Relaxed structures: PtAu

The crystal structure of PtAu was changed from CuPt type to P-6m2 or CsCl type. The composition was held, and the atoms and the lattice relaxed within each structure's symmetry.

PtAu (R-3m), relaxed in rSCAN (GPAW):
{"group": "R-3m", "cell": {"a": 2.839, "c": 14.151}, "sites": [["Au", "3a", 0, 0, 0], ["Pt", "3b", 0, 0, 0.5]]}

PtAu (P-6m2), relaxed in r2SCAN (VASP):
{"group": "P-6m2", "cell": {"a": 2.803, "c": 4.829}, "sites": [["Au", "1b", 0, 0, 0.5], ["Pt", "1e", "2/3", "1/3", 0]]}

PtAu (Pm-3m), unstable to distortion according to a learned potential, relaxed in rSCAN (GPAW):
{"group": "Pm-3m", "cell": {"a": 3.212}, "sites": [["Au", "1b", 0.5, 0.5, 0.5], ["Pt", "1a", 0, 0, 0]]}
